Relaxed structures: Ag2In

In Ag2In, one In atom in 16 (site 1 of 3) was replaced by Al, Zn or Sn. All runs used one cell of 48 atoms, in which the atoms and the lattice relaxed.

Al substituting for In (site 1 of 3) in Ag2In (P-6m2), 1 in 16, relaxed in r2SCAN:
{"group": "P3m1", "cell": {"a": 6.156, "c": 28.125}, "sites": [["Ag", "1a", 0, 0, 0.0838], ["Ag", "1a", 0, 0, 0.2551], ["Ag", "1a", 0, 0, 0.4161], ["Ag", "1a", 0, 0, 0.5863], ["Ag", "1a", 0, 0, 0.745], ["Ag", "1a", 0, 0, 0.9142], ["Ag", "1b", "1/3", "2/3", 0.3357], ["Ag", "1b", "1/3", "2/3", 0.6655], ["Ag", "3d", 0.0103, 0.5052, 0.7476], ["Ag", "3d", 0.0103, 0.5052, 0.9113], ["Ag", "3d", 0.3333, 0.1666, 0.3356], ["Ag", "3d", 0.3376, 0.1688, 0.6664], ["Ag", "3d", 0.5, 0, 0.2551], ["Ag", "3d", 0.5, 0.0001, 0.5855], ["Ag", "3d", 0.5002, 0.0004, 0.416], ["Ag", "3d", 0.5003, 0.0006, 0.0842], ["Al", "1b", "1/3", "2/3", 0.8287], ["In", "1b", "1/3", "2/3", 0.1702], ["In", "1b", "1/3", "2/3", 0.5007], ["In", "1b", "1/3", "2/3", 0.9989], ["In", "3d", 0.3321, 0.166, 0.829], ["In", "3d", 0.333, 0.1665, 0.501], ["In", "3d", 0.3331, 0.1666, 0.1701], ["In", "3d", 0.3349, 0.1674, 0.9981]]}

Al substituting for In (site 1 of 3) in Ag2In (P-6m2), 1 in 16, relaxed in PBEsol:
{"group": "P3m1", "cell": {"a": 6.091, "c": 27.748}, "sites": [["Ag", "1a", 0, 0, 0.0841], ["Ag", "1a", 0, 0, 0.2549], ["Ag", "1a", 0, 0, 0.4163], ["Ag", "1a", 0, 0, 0.5859], ["Ag", "1a", 0, 0, 0.7453], ["Ag", "1a", 0, 0, 0.9141], ["Ag", "1b", "1/3", "2/3", 0.3356], ["Ag", "1b", "1/3", "2/3", 0.6655], ["Ag", "3d", 0.0093, 0.5046, 0.7475], ["Ag", "3d", 0.0094, 0.5047, 0.9115], ["Ag", "3d", 0.3333, 0.1666, 0.3356], ["Ag", "3d", 0.3369, 0.1684, 0.6662], ["Ag", "3d", 0.5, 0, 0.2549], ["Ag", "3d", 0.5, 0.0001, 0.5852], ["Ag", "3d", 0.5001, 0.0003, 0.4163], ["Ag", "3d", 0.5002, 0.0004, 0.0844], ["Al", "1b", "1/3", "2/3", 0.8283], ["In", "1b", "1/3", "2/3", 0.1703], ["In", "1b", "1/3", "2/3", 0.5006], ["In", "1b", "1/3", "2/3", 0.999], ["In", "3d", 0.3324, 0.1662, 0.829], ["In", "3d", 0.333, 0.1665, 0.5009], ["In", "3d", 0.3332, 0.1666, 0.1703], ["In", "3d", 0.3347, 0.1673, 0.9983]]}

Zn substituting for In (site 1 of 3) in Ag2In (P-6m2), 1 in 16, relaxed in r2SCAN:
{"group": "P3m1", "cell": {"a": 6.172, "c": 27.928}, "sites": [["Ag", "1a", 0, 0, 0.083], ["Ag", "1a", 0, 0, 0.2547], ["Ag", "1a", 0, 0, 0.4164], ["Ag", "1a", 0, 0, 0.5866], ["Ag", "1a", 0, 0, 0.7462], ["Ag", "1a", 0, 0, 0.9134], ["Ag", "1b", "1/3", "2/3", 0.3357], ["Ag", "1b", "1/3", "2/3", 0.6662], ["Ag", "3d", 0.0001, 0.5001, 0.2547], ["Ag", "3d", 0.0104, 0.5052, 0.9111], ["Ag", "3d", 0.0113, 0.5057, 0.7483], ["Ag", "3d", 0.3331, 0.1666, 0.3356], ["Ag", "3d", 0.3374, 0.1687, 0.667], ["Ag", "3d", 0.5, 0, 0.5859], ["Ag", "3d", 0.5002, 0.0004, 0.4164], ["Ag", "3d", 0.5003, 0.0005, 0.0834], ["In", "1b", "1/3", "2/3", 0.1697], ["In", "1b", "1/3", "2/3", 0.5009], ["In", "1b", "1/3", "2/3", 0.9981], ["In", "3d", 0.3331, 0.1665, 0.5013], ["In", "3d", 0.3331, 0.1665, 0.1696], ["In", "3d", 0.3333, 0.1667, 0.8292], ["In", "3d", 0.3347, 0.1674, 0.9974], ["Zn", "1b", "1/3", "2/3", 0.8293]]}

Zn substituting for In (site 1 of 3) in Ag2In (P-6m2), 1 in 16, relaxed in PBEsol:
{"group": "P3m1", "cell": {"a": 6.099, "c": 27.601}, "sites": [["Ag", "1a", 0, 0, 0.0833], ["Ag", "1a", 0, 0, 0.2545], ["Ag", "1a", 0, 0, 0.4166], ["Ag", "1a", 0, 0, 0.5862], ["Ag", "1a", 0, 0, 0.7463], ["Ag", "1a", 0, 0, 0.9135], ["Ag", "1b", "1/3", "2/3", 0.3356], ["Ag", "1b", "1/3", "2/3", 0.6661], ["Ag", "3d", 0.0001, 0.5, 0.2545], ["Ag", "3d", 0.0091, 0.5046, 0.9114], ["Ag", "3d", 0.0103, 0.5051, 0.7483], ["Ag", "3d", 0.3332, 0.1666, 0.3356], ["Ag", "3d", 0.3369, 0.1685, 0.6668], ["Ag", "3d", 0.5, 0.0001, 0.5855], ["Ag", "3d", 0.5002, 0.0003, 0.4165], ["Ag", "3d", 0.5002, 0.0004, 0.0836], ["In", "1b", "1/3", "2/3", 0.1699], ["In", "1b", "1/3", "2/3", 0.5009], ["In", "1b", "1/3", "2/3", 0.9982], ["In", "3d", 0.3331, 0.1666, 0.5012], ["In", "3d", 0.3331, 0.1666, 0.1698], ["In", "3d", 0.3333, 0.1666, 0.8291], ["In", "3d", 0.3346, 0.1673, 0.9976], ["Zn", "1b", "1/3", "2/3", 0.8292]]}

Sn substituting for In (site 1 of 3) in Ag2In (P-6m2), 1 in 16, relaxed in r2SCAN:
{"group": "P3m1", "cell": {"a": 6.166, "c": 28.368}, "sites": [["Ag", "1a", 0, 0, 0.0861], ["Ag", "1a", 0, 0, 0.2556], ["Ag", "1a", 0, 0, 0.4152], ["Ag", "1a", 0, 0, 0.5837], ["Ag", "1a", 0, 0, 0.7435], ["Ag", "1a", 0, 0, 0.9156], ["Ag", "1b", "1/3", "2/3", 0.3355], ["Ag", "1b", "1/3", "2/3", 0.6635], ["Ag", "3d", 0, 0.5, 0.2556], ["Ag", "3d", 0.0004, 0.5002, 0.5838], ["Ag", "3d", 0.3326, 0.1663, 0.6634], ["Ag", "3d", 0.333, 0.1665, 0.3354], ["Ag", "3d", 0.5001, 0.0001, 0.0862], ["Ag", "3d", 0.5003, 0.0007, 0.4151], ["Ag", "3d", 0.501, 0.002, 0.743], ["Ag", "3d", 0.5013, 0.0026, 0.9163], ["In", "1b", "1/3", "2/3", 0.0013], ["In", "1b", "1/3", "2/3", 0.1713], ["In", "1b", "1/3", "2/3", 0.4991], ["In", "3d", 0.3332, 0.1666, 0.0011], ["In", "3d", 0.3332, 0.1666, 0.4995], ["In", "3d", 0.3332, 0.1666, 0.8291], ["In", "3d", 0.3333, 0.1666, 0.1713], ["Sn", "1b", "1/3", "2/3", 0.83]]}

Sn substituting for In (site 1 of 3) in Ag2In (P-6m2), 1 in 16, relaxed in PBEsol:
{"group": "P3m1", "cell": {"a": 6.1, "c": 27.958}, "sites": [["Ag", "1a", 0, 0, 0.0861], ["Ag", "1a", 0, 0, 0.2554], ["Ag", "1a", 0, 0, 0.4155], ["Ag", "1a", 0, 0, 0.5835], ["Ag", "1a", 0, 0, 0.7439], ["Ag", "1a", 0, 0, 0.9153], ["Ag", "1b", "1/3", "2/3", 0.3355], ["Ag", "1b", "1/3", "2/3", 0.6637], ["Ag", "3d", 0.0001, 0.5001, 0.2554], ["Ag", "3d", 0.0003, 0.5002, 0.5836], ["Ag", "3d", 0.3326, 0.1663, 0.6635], ["Ag", "3d", 0.3332, 0.1666, 0.3354], ["Ag", "3d", 0.5, 0.0001, 0.0862], ["Ag", "3d", 0.5003, 0.0005, 0.4155], ["Ag", "3d", 0.501, 0.0021, 0.7435], ["Ag", "3d", 0.501, 0.0021, 0.916], ["In", "1b", "1/3", "2/3", 0.0011], ["In", "1b", "1/3", "2/3", 0.1714], ["In", "1b", "1/3", "2/3", 0.4993], ["In", "3d", 0.3332, 0.1666, 0.001], ["In", "3d", 0.3332, 0.1666, 0.1714], ["In", "3d", 0.3332, 0.1666, 0.4996], ["In", "3d", 0.3333, 0.1666, 0.829], ["Sn", "1b", "1/3", "2/3", 0.8293]]}
